Relaxed structures: Cd4Se3Te

In Cd4Se3Te, a fraction x of the Te atoms was replaced by S. Every composition used one cell of 24 atoms with 3 of these sites, and the atoms and the lattice relaxed.

Cd4Se3Te (Cm), relaxed in SCAN (GPAW):
{"group": "Cm", "cell": {"a": 16.245, "b": 4.395, "c": 7.596, "beta": 117.85}, "sites": [["Cd", "2a", 0.0094, 0, 0.3534], ["Cd", "2a", 0.2425, 0, 0.9129], ["Cd", "2a", 0.2505, 0.5, 0.4129], ["Cd", "2a", 0.4984, 0, 0.8216], ["Se", "2a", 0.1836, 0.5, 0.0172], ["Se", "2a", 0.1933, 0, 0.5253], ["Se", "2a", 0.4371, 0.5, 0.6017], ["Te", "2a", 0.4368, 0, 0.1066]]}

Cd4Se3Te (Cm), relaxed in PBEsol (SIESTA):
{"group": "Cm", "cell": {"a": 16.27, "b": 4.408, "c": 7.615, "beta": 117.89}, "sites": [["Cd", "2a", 0.0089, 0, 0.3538], ["Cd", "2a", 0.242, 0, 0.9112], ["Cd", "2a", 0.2504, 0.5, 0.413], ["Cd", "2a", 0.4992, 0, 0.8224], ["Se", "2a", 0.1842, 0.5, 0.0176], ["Se", "2a", 0.1931, 0, 0.5243], ["Se", "2a", 0.4372, 0.5, 0.6029], ["Te", "2a", 0.4367, 0, 0.1064]]}

Cd12Se9Te2S (Cm), relaxed in SCAN (GPAW):
{"group": "Cm", "cell": {"a": 16.098, "b": 13.062, "c": 7.534, "beta": 117.89}, "sites": [["Cd", "2a", 0.0117, 0, 0.6709], ["Cd", "2a", 0.2523, 0.5, 0.0887], ["Cd", "2a", 0.2573, 0, 0.5868], ["Cd", "2a", 0.4926, 0, 0.1428], ["Cd", "4b", 0.0002, 0.3454, 0.6643], ["Cd", "4b", 0.0029, 0.1673, 0.1845], ["Cd", "4b", 0.2411, 0.336, 0.5736], ["Cd", "4b", 0.2497, 0.1692, 0.084], ["S", "2a", 0.4369, 0, 0.7662], ["Se", "2a", 0.1797, 0.5, 0.3411], ["Se", "2a", 0.197, 0, 0.8604], ["Se", "2a", 0.4387, 0.5, 0.2761], ["Se", "4b", 0.1868, 0.3359, 0.856], ["Se", "4b", 0.1891, 0.1651, 0.3575], ["Se", "4b", 0.4373, 0.1633, 0.2703], ["Te", "4b", 0.4374, 0.3306, 0.7709]]}

Cd12Se9Te2S (Cm), relaxed in PBEsol (SIESTA):
{"group": "Cm", "cell": {"a": 16.115, "b": 13.093, "c": 7.551, "beta": 117.9}, "sites": [["Cd", "2a", 0.0117, 0, 0.6702], ["Cd", "2a", 0.2522, 0.5, 0.0883], ["Cd", "2a", 0.2578, 0, 0.5879], ["Cd", "2a", 0.4925, 0, 0.1419], ["Cd", "4b", 0.0031, 0.1674, 0.1849], ["Cd", "4b", 0.2407, 0.3359, 0.5732], ["Cd", "4b", 0.2496, 0.1694, 0.0839], ["Cd", "4b", 0.4999, 0.1536, 0.6642], ["S", "2a", 0.4368, 0, 0.7667], ["Se", "2a", 0.1797, 0.5, 0.3408], ["Se", "2a", 0.1973, 0, 0.8612], ["Se", "2a", 0.4388, 0.5, 0.2758], ["Se", "4b", 0.1866, 0.3359, 0.8559], ["Se", "4b", 0.1895, 0.165, 0.358], ["Se", "4b", 0.4374, 0.1632, 0.2703], ["Te", "4b", 0.4374, 0.3304, 0.7708]]}

Cd12Se9TeS2 (Cm), relaxed in PBEsol (SIESTA):
{"group": "Cm", "cell": {"a": 15.962, "b": 12.974, "c": 7.486, "beta": 117.93}, "sites": [["Cd", "2a", 0.0733, 0.5, 0.5746], ["Cd", "2a", 0.0815, 0, 0.0794], ["Cd", "2a", 0.3255, 0, 0.6644], ["Cd", "2a", 0.3403, 0.5, 0.1939], ["Cd", "4b", 0.0847, 0.336, 0.0854], ["Cd", "4b", 0.09, 0.1693, 0.5892], ["Cd", "4b", 0.3294, 0.1661, 0.1494], ["Cd", "4b", 0.3358, 0.3191, 0.6699], ["S", "4b", 0.2708, 0.1629, 0.7695], ["Se", "2a", 0.0144, 0.5, 0.8516], ["Se", "2a", 0.028, 0, 0.3658], ["Se", "2a", 0.2705, 0, 0.268], ["Se", "4b", 0.018, 0.3315, 0.3493], ["Se", "4b", 0.0238, 0.1693, 0.8549], ["Se", "4b", 0.2723, 0.3299, 0.274], ["Te", "2a", 0.2721, 0.5, 0.7743]]}

Cd4Se3S (Cm), relaxed in PBE (VASP):
{"group": "Cm", "cell": {"a": 16.031, "b": 4.339, "c": 7.515, "beta": 117.95}, "sites": [["Cd", "2a", 0.2499, 0.5, 0.0817], ["Cd", "2a", 0.2554, 0, 0.5904], ["Cd", "2a", 0.495, 0.5, 0.6697], ["Cd", "2a", 0.4997, 0, 0.1581], ["S", "2a", 0.4384, 0, 0.7723], ["Se", "2a", 0.185, 0, 0.8507], ["Se", "2a", 0.1896, 0.5, 0.3574], ["Se", "2a", 0.4386, 0.5, 0.2714]]}

Cd4Se3S (Cm), relaxed in SCAN (GPAW):
{"group": "Cm", "cell": {"a": 15.803, "b": 4.278, "c": 7.407, "beta": 117.93}, "sites": [["Cd", "2a", 0.25, 0.5, 0.0819], ["Cd", "2a", 0.2553, 0, 0.5901], ["Cd", "2a", 0.4952, 0.5, 0.67], ["Cd", "2a", 0.4996, 0, 0.1582], ["S", "2a", 0.4384, 0, 0.7721], ["Se", "2a", 0.1852, 0, 0.8509], ["Se", "2a", 0.1894, 0.5, 0.3571], ["Se", "2a", 0.4386, 0.5, 0.2716]]}

Cd4Se3S (Cm), relaxed in PBEsol (SIESTA):
{"group": "Cm", "cell": {"a": 15.82, "b": 4.287, "c": 7.422, "beta": 117.96}, "sites": [["Cd", "2a", 0.2498, 0.5, 0.0814], ["Cd", "2a", 0.2561, 0, 0.5913], ["Cd", "2a", 0.4944, 0.5, 0.6697], ["Cd", "2a", 0.4997, 0, 0.1575], ["S", "2a", 0.4387, 0, 0.7725], ["Se", "2a", 0.1846, 0, 0.8501], ["Se", "2a", 0.1898, 0.5, 0.3579], ["Se", "2a", 0.4387, 0.5, 0.2715]]}
